Relaxed structures: PbO2

A uniaxial stress strained PbO2 along [010]. Positive strain is tensile. The atoms and the rest of the lattice relaxed, so that the only stress is the imposed one.

PbO2 (Pnma), +1% uniaxial strain along [010], relaxed in r2SCAN (VASP):
{"group": "Pnma", "cell": {"a": 8.041, "b": 3.557, "c": 5.644}, "sites": [["O", "4c", 0.1101, 0.75, 0.8971], ["O", "4c", 0.1359, 0.75, 0.3821], ["Pb", "4c", 0.1644, 0.25, 0.152]]}

PbO2 (Pnma), +1% uniaxial strain along [010], relaxed in PBEsol (VASP):
{"group": "Pnma", "cell": {"a": 8.067, "b": 3.543, "c": 5.644}, "sites": [["O", "4c", 0.1105, 0.75, 0.897], ["O", "4c", 0.1342, 0.75, 0.3826], ["Pb", "4c", 0.1648, 0.25, 0.1507]]}

PbO2 (Pnma), +2% uniaxial strain along [010], relaxed in r2SCAN (VASP):
{"group": "Pnma", "cell": {"a": 7.986, "b": 3.592, "c": 5.645}, "sites": [["O", "4c", 0.1098, 0.75, 0.8976], ["O", "4c", 0.1363, 0.75, 0.381], ["Pb", "4c", 0.1649, 0.25, 0.1525]]}

PbO2 (Pnma), +2% uniaxial strain along [010], relaxed in PBEsol (VASP):
{"group": "Pnma", "cell": {"a": 8.013, "b": 3.578, "c": 5.645}, "sites": [["O", "4c", 0.1103, 0.75, 0.8977], ["O", "4c", 0.1346, 0.75, 0.3815], ["Pb", "4c", 0.1653, 0.25, 0.1512]]}

PbO2 (Pnma), +3% uniaxial strain along [010], relaxed in r2SCAN (VASP):
{"group": "Pnma", "cell": {"a": 7.932, "b": 3.627, "c": 5.646}, "sites": [["O", "4c", 0.1096, 0.75, 0.8981], ["O", "4c", 0.1368, 0.75, 0.3798], ["Pb", "4c", 0.1655, 0.25, 0.153]]}

PbO2 (Pnma), +3% uniaxial strain along [010], relaxed in PBEsol (VASP):
{"group": "Pnma", "cell": {"a": 7.962, "b": 3.613, "c": 5.645}, "sites": [["O", "4c", 0.1102, 0.75, 0.8986], ["O", "4c", 0.1351, 0.75, 0.3804], ["Pb", "4c", 0.1658, 0.25, 0.1518]]}

PbO2 (Pnma), +3% uniaxial strain along [010], other dimensions held, relaxed in r2SCAN (VASP):
{"group": "Pnma", "cell": {"a": 8.099, "b": 3.627, "c": 5.643}, "sites": [["O", "4c", 0.1086, 0.75, 0.8949], ["O", "4c", 0.1407, 0.75, 0.3775], ["Pb", "4c", 0.164, 0.25, 0.1493]]}

PbO2 (Pnma), +3% uniaxial strain along [010], other dimensions held, relaxed in PBEsol (VASP):
{"group": "Pnma", "cell": {"a": 8.121, "b": 3.613, "c": 5.644}, "sites": [["O", "4c", 0.1092, 0.75, 0.8951], ["O", "4c", 0.1389, 0.75, 0.3779], ["Pb", "4c", 0.1644, 0.25, 0.148]]}
